Relaxed structures: MgZn6Te7

One point defect at a time was put into MgZn6Te7: Zn vacancy (site 5 of 6); Zn vacancy (site 6 of 6); Te interstitial. The perfect cell has 42 atoms. Its lattice was held, and the atoms relaxed.

A neutral Zn vacancy (site 5 of 6) in MgZn6Te7 (R3m), 42-atom cell, relaxed in r2SCAN:
41
Lattice="0 -7.5391 0 -6.5291 -3.7696 0 2.1764 -1.2565 -24.9771" pbc="T T T"
Te -4.351 -7.536 -23.921
Te 0.005 -7.542 -23.921
Te -2.178 -3.773 -23.921
Zn -4.351 -10.047 -22.997
Zn -2.169 -6.287 -22.998
Zn -0.004 -2.517 -22.997
Te -4.351 -10.152 -20.383
Te -2.263 -6.233 -20.384
Te 0.087 -2.465 -20.383
Zn -2.174 -8.795 -19.686
Zn 0.001 -5.028 -19.686
Te -4.355 -5.025 -17.092
Te -2.178 -8.795 -16.981
Te -0.001 -5.025 -16.981
Zn 0.043 -7.564 -16.173
Zn -4.354 -7.486 -16.173
Zn -2.223 -3.795 -16.173
Te -4.355 -7.534 -13.486
Te 0.002 -7.54 -13.485
Te -2.182 -3.771 -13.486
Zn -4.354 -10.051 -12.62
Zn -2.178 -6.281 -12.619
Zn -0.001 -2.512 -12.62
Te -4.353 -10.05 -9.95
Te -2.176 -6.283 -9.95
Te -0.002 -2.514 -9.95
Zn -2.177 -8.795 -9.07
Zn -4.354 -5.025 -9.074
Zn -0.001 -5.026 -9.07
Te -2.175 -8.795 -6.409
Te -4.353 -5.026 -6.412
Te 0 -5.027 -6.409
Mg -4.352 -7.539 -5.315
Mg 0.001 -7.54 -5.31
Mg -2.177 -3.77 -5.315
Te -4.352 -7.54 -2.499
Te 0.001 -7.54 -2.492
Te -2.175 -3.77 -2.499
Zn -4.349 -10.051 -1.588
Zn -2.178 -6.282 -1.588
Zn 0.001 -2.517 -1.588

A neutral Zn vacancy (site 5 of 6) in MgZn6Te7 (R3m), 42-atom cell, relaxed in PBEsol:
41
Lattice="0 -7.4797 0 -6.4776 -3.7399 0 2.1592 -1.2466 -24.8145" pbc="T T T"
Te -4.317 -7.48 -23.731
Te 0.003 -7.481 -23.731
Te -2.158 -3.741 -23.731
Zn -4.317 -9.971 -22.813
Zn -2.154 -6.236 -22.814
Zn -0.001 -2.496 -22.813
Te -4.317 -10.117 -20.212
Te -2.285 -6.16 -20.212
Te 0.126 -2.422 -20.212
Zn -2.158 -8.726 -19.571
Zn 0 -4.988 -19.571
Te -4.32 -4.985 -17.066
Te -2.161 -8.725 -16.881
Te -0.002 -4.986 -16.881
Zn 0.054 -7.511 -16.093
Zn -4.32 -7.415 -16.093
Zn -2.216 -3.771 -16.093
Te -4.32 -7.47 -13.427
Te 0.006 -7.483 -13.426
Te -2.169 -3.743 -13.427
Zn -4.32 -9.969 -12.561
Zn -2.158 -6.234 -12.561
Zn -0.005 -2.494 -12.561
Te -4.319 -9.969 -9.909
Te -2.158 -6.234 -9.91
Te -0.004 -2.495 -9.909
Zn -2.159 -8.726 -9.029
Zn -4.319 -4.986 -9.04
Zn -0.001 -4.987 -9.029
Te -2.157 -8.726 -6.388
Te -4.319 -4.986 -6.396
Te 0.001 -4.989 -6.388
Mg -4.318 -7.478 -5.266
Mg 0.003 -7.481 -5.256
Mg -2.16 -3.741 -5.266
Te -4.317 -7.48 -2.453
Te -2.158 -3.741 -2.453
Te 0.002 -7.481 -2.441
Zn -4.313 -9.971 -1.544
Zn -2.162 -6.232 -1.545
Zn 0.001 -2.499 -1.544

A neutral Zn vacancy (site 6 of 6) in MgZn6Te7 (R3m), 42-atom cell, relaxed in r2SCAN:
41
Lattice="0 -7.5391 0 -6.5291 -3.7696 0 2.1764 -1.2565 -24.9771" pbc="T T T"
Te 0.002 -7.64 -23.895
Te -4.44 -7.489 -23.896
Te -2.088 -3.721 -23.895
Zn -4.35 -10.052 -23.201
Zn -2.175 -6.285 -23.201
Te -0.002 -2.512 -20.6
Te -4.354 -10.051 -20.493
Te -2.178 -6.282 -20.493
Zn -2.135 -8.82 -19.686
Zn -4.398 -5.05 -19.687
Zn -0.002 -4.975 -19.687
Te -2.174 -8.797 -16.997
Te -4.358 -5.027 -16.998
Te -0.002 -5.021 -16.998
Zn -4.355 -7.538 -16.133
Zn -0.001 -7.539 -16.134
Zn -2.177 -3.769 -16.134
Te -4.353 -7.539 -13.463
Te -0.001 -7.537 -13.464
Te -2.178 -3.77 -13.464
Zn -4.353 -10.052 -12.581
Zn -2.177 -6.283 -12.581
Zn -0.001 -2.512 -12.583
Te -4.352 -10.052 -9.922
Te -2.176 -6.283 -9.922
Te 0 -2.513 -9.924
Zn -2.176 -8.796 -9.033
Zn -4.352 -5.026 -9.037
Zn 0.001 -5.027 -9.037
Te -2.175 -8.796 -6.381
Te -4.352 -5.027 -6.386
Te 0.001 -5.027 -6.386
Mg -4.354 -7.539 -5.278
Mg 0.003 -7.539 -5.279
Mg -2.175 -3.773 -5.279
Te -4.348 -7.542 -2.473
Te -0.002 -7.542 -2.473
Te -2.175 -3.767 -2.473
Zn -4.356 -10.056 -1.533
Zn -2.175 -6.278 -1.533
Zn 0.007 -2.517 -1.533

A neutral Zn vacancy (site 6 of 6) in MgZn6Te7 (R3m), 42-atom cell, relaxed in PBEsol:
41
Lattice="0 -7.4797 0 -6.4776 -3.7399 0 2.1592 -1.2466 -24.8145" pbc="T T T"
Te 0.002 -7.625 -23.694
Te -2.032 -3.669 -23.694
Te 2.034 -3.667 -23.695
Zn -4.316 -9.973 -23.057
Zn -2.158 -6.235 -23.057
Te -0.002 -2.492 -20.546
Te -4.32 -9.972 -20.365
Te -2.161 -6.232 -20.365
Zn -2.107 -8.756 -19.578
Zn -4.375 -5.017 -19.578
Zn -0.002 -4.923 -19.578
Te -2.153 -8.73 -16.909
Te -4.328 -4.99 -16.91
Te -0.002 -4.976 -16.91
Zn -4.317 -7.48 -16.046
Zn -0.002 -7.475 -16.046
Zn -2.164 -3.741 -16.046
Te -4.316 -7.481 -13.394
Te 0 -7.475 -13.394
Te -2.163 -3.742 -13.394
Zn -4.318 -9.972 -12.509
Zn -2.16 -6.234 -12.509
Zn -0.001 -2.493 -12.521
Te -4.317 -9.972 -9.868
Te -2.159 -6.234 -9.868
Te -0.001 -2.493 -9.876
Zn -2.157 -8.728 -8.982
Zn -4.32 -4.988 -8.989
Zn 0 -4.985 -8.989
Te -4.317 -4.988 -6.356
Te 0.002 -4.987 -6.356
Te -2.156 -8.728 -6.348
Mg -4.319 -7.479 -5.216
Mg 0.005 -7.478 -5.216
Mg -2.158 -3.745 -5.216
Te -4.316 -7.481 -2.414
Te 0.001 -7.481 -2.414
Te -2.158 -3.74 -2.414
Zn -4.319 -9.975 -1.481
Zn -2.158 -6.232 -1.481
Zn 0.004 -2.495 -1.482

A neutral Te interstitial in MgZn6Te7 (R3m), 42-atom cell, relaxed in r2SCAN:
43
Lattice="0 -7.5391 0 -6.5291 -3.7696 0 2.1764 -1.2565 -24.9771" pbc="T T T"
Te -2.164 -11.13 -23.838
Te -4.388 -7.291 -23.699
Te 0.063 -7.293 -23.698
Zn -4.286 -9.826 -22.931
Zn -0.041 -9.829 -22.932
Zn -2.162 -6.077 -22.944
Te -4.318 -9.92 -20.324
Te -2.162 -6.16 -20.332
Te -0.009 -2.387 -20.324
Zn -2.161 -8.668 -19.487
Zn -4.345 -4.909 -19.545
Zn 0.016 -4.913 -19.527
Te -2.16 -8.766 -16.884
Te -4.342 -4.994 -16.935
Te 0.012 -5.001 -16.912
Zn -4.345 -7.506 -16.118
Zn 0.024 -7.52 -16.091
Zn -2.169 -3.758 -16.101
Te -4.342 -7.57 -13.512
Te 0.04 -7.616 -13.481
Te -2.188 -3.85 -13.488
Zn -4.337 -10.065 -12.692
Zn -2.134 -6.382 -12.682
Zn -0.019 -2.612 -12.681
Te -4.339 -10.126 -10.083
Te -2.143 -6.526 -10.07
Te -0.009 -2.756 -10.07
Zn -4.34 -5.17 -9.616
Zn -2.1 -9.038 -9.087
Zn -0.05 -5.269 -9.089
Te -4.34 -4.922 -7.037
Te -2.051 -9.111 -6.451
Te -0.099 -5.343 -6.452
Mg -4.34 -7.664 -6.394
Mg 0.153 -7.896 -5.269
Mg -2.303 -4.126 -5.269
Te -4.339 -6.131 -4.189
Te -0.055 -7.298 -2.419
Te -2.093 -3.529 -2.419
Te -4.338 -7.316 -1.677
Zn -4.339 -10.001 -1.53
Zn -2.04 -5.946 -1.326
Zn -0.108 -2.177 -1.327

A neutral Te interstitial in MgZn6Te7 (R3m), 42-atom cell, relaxed in PBEsol:
43
Lattice="0 -7.4797 0 -6.4776 -3.7399 0 2.1592 -1.2466 -24.8145" pbc="T T T"
Te -2.147 -11.031 -23.692
Te -4.35 -7.226 -23.542
Te 0.06 -7.228 -23.541
Zn -4.25 -9.74 -22.784
Zn -0.044 -9.744 -22.785
Zn -2.144 -6.016 -22.797
Te -4.284 -9.836 -20.192
Te -2.146 -6.106 -20.201
Te -0.011 -2.364 -20.193
Zn -2.144 -8.593 -19.357
Zn -4.313 -4.865 -19.422
Zn 0.016 -4.869 -19.401
Te -2.143 -8.698 -16.77
Te -4.309 -4.957 -16.827
Te 0.012 -4.965 -16.801
Zn 0.025 -7.462 -15.983
Zn -4.312 -7.447 -16.014
Zn -2.153 -3.731 -15.996
Te 0.041 -7.567 -13.389
Te -4.309 -7.517 -13.424
Te -2.173 -3.83 -13.398
Zn -4.303 -9.992 -12.607
Zn -2.118 -6.341 -12.597
Zn -0.02 -2.601 -12.596
Te -4.304 -10.082 -10.013
Te -2.122 -6.517 -10.002
Te -0.014 -2.777 -10.001
Zn -4.307 -5.18 -9.563
Zn -2.085 -9.003 -9.018
Zn -0.048 -5.264 -9.021
Te -4.303 -4.803 -7.005
Te -2.031 -9.027 -6.405
Mg -4.304 -7.553 -6.433
Te -0.099 -5.288 -6.407
Mg 0.152 -7.821 -5.206
Mg -2.281 -4.081 -5.205
Te -4.304 -6.058 -4.181
Te -0.058 -7.239 -2.392
Te -2.073 -3.499 -2.391
Te -4.304 -7.256 -1.661
Zn -4.305 -9.916 -1.527
Zn -2.032 -5.898 -1.315
Zn -0.098 -2.158 -1.316
